Relaxed structures: Nb8V

One point defect at a time was put into Nb8V: Nb vacancy (14-fold site); Nb vacancy (8-fold site). The perfect cell has 27 atoms. Its lattice was held, and the atoms relaxed.

A neutral Nb vacancy (14-fold site) in Nb8V (I4/mmm), 27-atom cell, relaxed in r2SCAN:
{"group": "Fmm2", "cell": {"a": 9.81, "b": 13.889, "c": 13.889}, "sites": [["Nb", "4a", 0, 0, 0.9921], ["Nb", "8c", 0, 0.1627, 0.8362], ["Nb", "8c", 0, 0.1686, 0.4929], ["Nb", "8c", 0, 0.1712, 0.1681], ["Nb", "8d", 0.1578, 0, 0.1711], ["Nb", "8d", 0.1593, 0, 0.5004], ["Nb", "16e", 0.1595, 0.1559, 0.6668], ["Nb", "16e", 0.1699, 0.1607, 0.3313], ["Nb", "16e", 0.1699, 0.164, 0.0009], ["V", "4a", 0, 0, 0.3362], ["V", "8d", 0.1718, 0, 0.8336]]}

A neutral Nb vacancy (14-fold site) in Nb8V (I4/mmm), 27-atom cell, relaxed in PBEsol:
{"group": "Fmm2", "cell": {"a": 9.715, "b": 13.761, "c": 13.761}, "sites": [["Nb", "4a", 0, 0, 0.9932], ["Nb", "8c", 0, 0.1627, 0.8357], ["Nb", "8c", 0, 0.1681, 0.4938], ["Nb", "8c", 0, 0.1707, 0.168], ["Nb", "8d", 0.1591, 0, 0.1707], ["Nb", "8d", 0.1602, 0, 0.4999], ["Nb", "16e", 0.16, 0.1566, 0.6671], ["Nb", "16e", 0.1694, 0.1644, 0.0007], ["Nb", "16e", 0.1696, 0.1614, 0.3314], ["V", "4a", 0, 0, 0.3354], ["V", "8d", 0.1702, 0, 0.8334]]}

A neutral Nb vacancy (8-fold site) in Nb8V (I4/mmm), 27-atom cell, relaxed in r2SCAN:
{"group": "Imm2", "cell": {"a": 9.81, "b": 9.821, "c": 9.821}, "sites": [["Nb", "2b", 0, 0.5, 0.3431], ["Nb", "4c", 0.1606, 0, 0.4965], ["Nb", "4c", 0.1722, 0, 0.8312], ["Nb", "4d", 0, 0.1533, 0.0038], ["Nb", "4d", 0, 0.1667, 0.3252], ["Nb", "4d", 0, 0.173, 0.6706], ["Nb", "8e", 0.157, 0.3472, 0.8355], ["Nb", "8e", 0.1623, 0.3345, 0.1609], ["Nb", "8e", 0.1707, 0.334, 0.5054], ["V", "2b", 0, 0.5, 0.6564], ["V", "4c", 0.1731, 0, 0.1709]]}

A neutral Nb vacancy (8-fold site) in Nb8V (I4/mmm), 27-atom cell, relaxed in PBEsol:
{"group": "Imm2", "cell": {"a": 9.715, "b": 9.731, "c": 9.731}, "sites": [["Nb", "2b", 0, 0.5, 0.3419], ["Nb", "4c", 0.1612, 0, 0.4968], ["Nb", "4c", 0.1715, 0, 0.8316], ["Nb", "4d", 0, 0.1548, 0.0035], ["Nb", "4d", 0, 0.1667, 0.326], ["Nb", "4d", 0, 0.1725, 0.6703], ["Nb", "8e", 0.1576, 0.3467, 0.8355], ["Nb", "8e", 0.1625, 0.3346, 0.1611], ["Nb", "8e", 0.1704, 0.3341, 0.5049], ["V", "2b", 0, 0.5, 0.6574], ["V", "4c", 0.1719, 0, 0.1704]]}
